Relaxed structures: InAl3P2As2

Biaxial strain was applied to InAl3P2As2 in the (0001) plane. Positive strain is tensile. Indices refer to the conventional cell of the ordered crystal (R3m). The atoms and the rest of the lattice relaxed, so that the only stress is the imposed one.

InAl3P2As2 (R3m), relaxed in PBEsol (VASP):
{"group": "R3m", "cell": {"a": 4.015, "c": 78.613}, "sites": [["Al", "3a", 0, 0, 0.1239], ["Al", "3a", 0, 0, 0.2488], ["Al", "3a", 0, 0, 0.6239], ["Al", "3a", 0, 0, 0.7512], ["Al", "3a", 0, 0, 0.8761], ["Al", "3a", 0, 0, 0.999], ["As", "3a", 0, 0, 0.3426], ["As", "3a", 0, 0, 0.4676], ["As", "3a", 0, 0, 0.5926], ["As", "3a", 0, 0, 0.9677], ["In", "3a", 0, 0, 0.376], ["In", "3a", 0, 0, 0.501], ["P", "3a", 0, 0, 0.0937], ["P", "3a", 0, 0, 0.2186], ["P", "3a", 0, 0, 0.7213], ["P", "3a", 0, 0, 0.8462]]}

InAl3P2As2 (R3m), -0.75% biaxial strain in the (0001) plane, relaxed in PBEsol (VASP):
{"group": "R3m", "cell": {"a": 3.985, "c": 78.949}, "sites": [["Al", "3a", 0, 0, 0.0011], ["Al", "3a", 0, 0, 0.1239], ["Al", "3a", 0, 0, 0.2488], ["Al", "3a", 0, 0, 0.3762], ["Al", "3a", 0, 0, 0.7513], ["Al", "3a", 0, 0, 0.8762], ["As", "3a", 0, 0, 0.0323], ["As", "3a", 0, 0, 0.4073], ["As", "3a", 0, 0, 0.5323], ["As", "3a", 0, 0, 0.6573], ["In", "3a", 0, 0, 0.4991], ["In", "3a", 0, 0, 0.6241], ["P", "3a", 0, 0, 0.1537], ["P", "3a", 0, 0, 0.2787], ["P", "3a", 0, 0, 0.7813], ["P", "3a", 0, 0, 0.9063]]}

InAl3P2As2 (R3m), -1.5% biaxial strain in the (0001) plane, relaxed in PBEsol (VASP):
{"group": "R3m", "cell": {"a": 3.955, "c": 79.292}, "sites": [["Al", "3a", 0, 0, 0.1237], ["Al", "3a", 0, 0, 0.2486], ["Al", "3a", 0, 0, 0.6237], ["Al", "3a", 0, 0, 0.7511], ["Al", "3a", 0, 0, 0.876], ["Al", "3a", 0, 0, 0.9988], ["As", "3a", 0, 0, 0.3428], ["As", "3a", 0, 0, 0.4677], ["As", "3a", 0, 0, 0.5928], ["As", "3a", 0, 0, 0.9678], ["In", "3a", 0, 0, 0.3758], ["In", "3a", 0, 0, 0.5007], ["P", "3a", 0, 0, 0.0938], ["P", "3a", 0, 0, 0.2187], ["P", "3a", 0, 0, 0.7214], ["P", "3a", 0, 0, 0.8464]]}

InAl3P2As2 (R3m), -2.25% biaxial strain in the (0001) plane, relaxed in PBEsol (VASP):
{"group": "R3m", "cell": {"a": 3.925, "c": 79.644}, "sites": [["Al", "3a", 0, 0, 0.0013], ["Al", "3a", 0, 0, 0.124], ["Al", "3a", 0, 0, 0.249], ["Al", "3a", 0, 0, 0.3764], ["Al", "3a", 0, 0, 0.7514], ["Al", "3a", 0, 0, 0.8764], ["As", "3a", 0, 0, 0.0321], ["As", "3a", 0, 0, 0.4071], ["As", "3a", 0, 0, 0.5322], ["As", "3a", 0, 0, 0.6572], ["In", "3a", 0, 0, 0.4994], ["In", "3a", 0, 0, 0.6243], ["P", "3a", 0, 0, 0.1535], ["P", "3a", 0, 0, 0.2785], ["P", "3a", 0, 0, 0.7812], ["P", "3a", 0, 0, 0.9061]]}

InAl3P2As2 (R3m), -2.25% biaxial strain in the (0001) plane, other dimensions held, relaxed in PBEsol (VASP):
{"group": "R3m", "cell": {"a": 3.925, "c": 78.613}, "sites": [["Al", "3a", 0, 0, 0.0012], ["Al", "3a", 0, 0, 0.1239], ["Al", "3a", 0, 0, 0.2489], ["Al", "3a", 0, 0, 0.3763], ["Al", "3a", 0, 0, 0.7514], ["Al", "3a", 0, 0, 0.8763], ["As", "3a", 0, 0, 0.0322], ["As", "3a", 0, 0, 0.4072], ["As", "3a", 0, 0, 0.5323], ["As", "3a", 0, 0, 0.6572], ["In", "3a", 0, 0, 0.4993], ["In", "3a", 0, 0, 0.6243], ["P", "3a", 0, 0, 0.1536], ["P", "3a", 0, 0, 0.2786], ["P", "3a", 0, 0, 0.7813], ["P", "3a", 0, 0, 0.9062]]}
